Relaxed structures: Al2PSb

In Al2PSb, one Sb atom in 10 was replaced by S, Ge or Se. All runs used one cell of 40 atoms, in which the atoms and the lattice relaxed.

S substituting for Sb in Al2PSb (I-42d), 1 in 10, relaxed in r2SCAN:
{"group": "I-4", "cell": {"a": 12.942, "c": 11.499}, "sites": [["Al", "8g", 0.0331, 0.3584, 0.8767], ["Al", "8g", 0.0414, 0.8425, 0.1171], ["Al", "8g", 0.0578, 0.8652, 0.625], ["Al", "8g", 0.0677, 0.3412, 0.3717], ["Al", "8g", 0.238, 0.7569, 0.8731], ["P", "2b", 0, 0, 0.5], ["P", "2d", 0, 0.5, 0.75], ["P", "8g", 0.0986, 0.1966, 0.245], ["P", "8g", 0.1018, 0.7034, 0.9996], ["S", "2a", 0, 0, 0], ["Sb", "2c", 0, 0.5, 0.25], ["Sb", "8g", 0.0974, 0.6993, 0.4994], ["Sb", "8g", 0.0977, 0.1983, 0.7545]]}

S substituting for Sb in Al2PSb (I-42d), 1 in 10, relaxed in PBEsol:
{"group": "I-4", "cell": {"a": 12.909, "c": 11.463}, "sites": [["Al", "8g", 0.0325, 0.3587, 0.877], ["Al", "8g", 0.0414, 0.843, 0.1163], ["Al", "8g", 0.0581, 0.8653, 0.6249], ["Al", "8g", 0.0683, 0.3409, 0.3713], ["Al", "8g", 0.2383, 0.7568, 0.8727], ["P", "2b", 0, 0, 0.5], ["P", "2d", 0, 0.5, 0.75], ["P", "8g", 0.0983, 0.1963, 0.2446], ["P", "8g", 0.1024, 0.7035, 0.9997], ["S", "2a", 0, 0, 0], ["Sb", "2c", 0, 0.5, 0.25], ["Sb", "8g", 0.097, 0.699, 0.4993], ["Sb", "8g", 0.0974, 0.1984, 0.7548]]}

Ge substituting for Sb in Al2PSb (I-42d), 1 in 10, relaxed in r2SCAN:
{"group": "I-4", "cell": {"a": 12.997, "c": 11.516}, "sites": [["Al", "8g", 0.0342, 0.3571, 0.8751], ["Al", "8g", 0.0392, 0.8441, 0.1153], ["Al", "8g", 0.0575, 0.8652, 0.6259], ["Al", "8g", 0.0661, 0.3418, 0.374], ["Al", "8g", 0.2351, 0.7573, 0.8736], ["Ge", "2a", 0, 0, 0], ["P", "2b", 0, 0, 0.5], ["P", "2d", 0, 0.5, 0.75], ["P", "8g", 0.0988, 0.1989, 0.248], ["P", "8g", 0.1005, 0.7014, 0.0003], ["Sb", "2c", 0, 0.5, 0.25], ["Sb", "8g", 0.0996, 0.6999, 0.4996], ["Sb", "8g", 0.0998, 0.1979, 0.7525]]}

Ge substituting for Sb in Al2PSb (I-42d), 1 in 10, relaxed in PBEsol:
{"group": "I-4", "cell": {"a": 12.958, "c": 11.491}, "sites": [["Al", "8g", 0.0339, 0.3571, 0.8751], ["Al", "8g", 0.0388, 0.8442, 0.1153], ["Al", "8g", 0.0576, 0.8653, 0.6259], ["Al", "8g", 0.0664, 0.3417, 0.3741], ["Al", "8g", 0.2347, 0.7574, 0.8736], ["Ge", "2a", 0, 0, 0], ["P", "2b", 0, 0, 0.5], ["P", "2d", 0, 0.5, 0.75], ["P", "8g", 0.0985, 0.199, 0.2481], ["P", "8g", 0.1003, 0.7016, 0.0006], ["Sb", "2c", 0, 0.5, 0.25], ["Sb", "8g", 0.0997, 0.6998, 0.4996], ["Sb", "8g", 0.1001, 0.1978, 0.7525]]}

Se substituting for Sb in Al2PSb (I-42d), 1 in 10, relaxed in r2SCAN:
{"group": "I-4", "cell": {"a": 12.975, "c": 11.522}, "sites": [["Al", "8g", 0.0339, 0.3584, 0.8762], ["Al", "8g", 0.0427, 0.8373, 0.1217], ["Al", "8g", 0.0578, 0.8654, 0.6248], ["Al", "8g", 0.0667, 0.3416, 0.3728], ["Al", "8g", 0.2372, 0.757, 0.8738], ["P", "2b", 0, 0, 0.5], ["P", "2d", 0, 0.5, 0.75], ["P", "8g", 0.0993, 0.1977, 0.2467], ["P", "8g", 0.1013, 0.7019, 0.9994], ["Sb", "2c", 0, 0.5, 0.25], ["Sb", "8g", 0.0982, 0.1991, 0.7529], ["Sb", "8g", 0.0982, 0.6997, 0.4997], ["Se", "2a", 0, 0, 0]]}

Se substituting for Sb in Al2PSb (I-42d), 1 in 10, relaxed in PBEsol:
{"group": "I-4", "cell": {"a": 12.943, "c": 11.486}, "sites": [["Al", "8g", 0.0334, 0.3587, 0.8765], ["Al", "8g", 0.0427, 0.8375, 0.1212], ["Al", "8g", 0.0581, 0.8655, 0.6246], ["Al", "8g", 0.0672, 0.3413, 0.3724], ["Al", "8g", 0.2374, 0.757, 0.8736], ["P", "2b", 0, 0, 0.5], ["P", "2d", 0, 0.5, 0.75], ["P", "8g", 0.0992, 0.1976, 0.2464], ["P", "8g", 0.1018, 0.7019, 0.9994], ["Sb", "2c", 0, 0.5, 0.25], ["Sb", "8g", 0.0979, 0.1992, 0.7531], ["Sb", "8g", 0.0979, 0.6994, 0.4995], ["Se", "2a", 0, 0, 0]]}
